Relaxed structures: Cd2SSe

Biaxial strain was applied to Cd2SSe in the (0001) plane. Positive strain is tensile. The atoms and the rest of the lattice relaxed, so that the only stress is the imposed one.

Cd2SSe (P3m1), +0.75% biaxial strain in the (0001) plane, relaxed in PBEsol (Quantum ESPRESSO):
{"group": "P3m1", "cell": {"a": 4.247, "c": 6.835}, "sites": [["Cd", "1a", 0, 0, 0.4876], ["Cd", "1b", "1/3", "2/3", 0.0095], ["S", "1b", "1/3", "2/3", 0.3799], ["Se", "1a", 0, 0, 0.8748]]}

Cd2SSe (P3m1), +1.5% biaxial strain in the (0001) plane, relaxed in PBEsol (Quantum ESPRESSO):
{"group": "P3m1", "cell": {"a": 4.278, "c": 6.792}, "sites": [["Cd", "1a", 0, 0, 0.4861], ["Cd", "1b", "1/3", "2/3", 0.008], ["S", "1b", "1/3", "2/3", 0.3813], ["Se", "1a", 0, 0, 0.8763]]}

Cd2SSe (P3m1), +2.25% biaxial strain in the (0001) plane, relaxed in PBEsol (Quantum ESPRESSO):
{"group": "P3m1", "cell": {"a": 4.31, "c": 6.743}, "sites": [["Cd", "1a", 0, 0, 0.4844], ["Cd", "1b", "1/3", "2/3", 0.0063], ["S", "1b", "1/3", "2/3", 0.3829], ["Se", "1a", 0, 0, 0.878]]}

Cd2SSe (P3m1), +2.25% biaxial strain in the (0001) plane, other dimensions held, relaxed in PBEsol (Quantum ESPRESSO):
{"group": "P3m1", "cell": {"a": 4.31, "c": 6.882}, "sites": [["Cd", "1a", 0, 0, 0.4873], ["Cd", "1b", "1/3", "2/3", 0.0084], ["S", "1b", "1/3", "2/3", 0.38], ["Se", "1a", 0, 0, 0.876]]}
